Monoclinic Ag2HgGeTe2Se2 from first principles

This crystal was derived from Ag2HgGeS2Se2 (C2) by replacing S by Te.

How was it computed?
We optimised the atoms and lattice with plane-wave r2SCAN in our DFT code, keeping the symmetry. We then ran the hybrid HSE06 (VASP) on the result. For comparison we relaxed it with PBEsol (our DFT code).

Computing times, on virtual CPUs of a shared AMD EPYC server
Method | k-points | One run
r2SCAN (our DFT code) | 5×5×5 | 2.2 min on 1 CPU
PBEsol (our DFT code) | 5×5×5 | 85 s on 1 CPU
mBJ (VASP) | 5×5×5 | not given
r2SCANh (VASP) | 3×3×3 | not given
HSE06 (VASP) | 3×3×3 | not given
One run is the wall time to compute the 8-atom cell from scratch, at fixed geometry with those k-points, plus any analysis of its bands, orbitals and charges, which differs between methods.

Spin-orbit coupling is left out of the properties listed below, though the crystal holds Hg and Te.

What does the calculation predict?
Property | Method and value
Band gap (eV) | r2SCAN gives 0.10, HSE06 gives 0.45, PBEsol gives 0.00
Formation energy (eV/atom) | r2SCAN gives −0.183, PBEsol gives −0.111
Volume per atom (Å³) | r2SCAN gives 29.15, PBEsol gives 28.30
Bulk modulus (GPa) | PBEsol gives 43
Shear modulus (GPa) | PBEsol gives 14
Debye temperature from elasticity (K) | PBEsol gives 159

The r2SCAN gap is so narrow that the bands may be crossed or inverted.

What is known of its stability?
At 0 K, r2SCAN finds no imaginary vibration at the zone centre.

Where are the atoms?
The crystal is monoclinic (C2). Its primitive cell in JSON:
{"lattice_angstrom": [[6.9588, -3.0758, -0.0379], [6.9588, 3.0758, -0.0379], [-2.783, 0.0, 5.4621]], "species": ["Te", "Te", "Ge", "Se", "Se", "Ag", "Ag", "Hg"], "fractional": [[0.3641, 0.9004, 0.4199], [0.0996, 0.6359, 0.5801], [0.9776, 0.0224, 0.5], [0.8864, 0.34, 0.8581], [0.66, 0.1136, 0.1419], [0.2813, 0.2154, 0.2107], [0.7846, 0.7187, 0.7893], [0.4777, 0.5223, 0.0]]}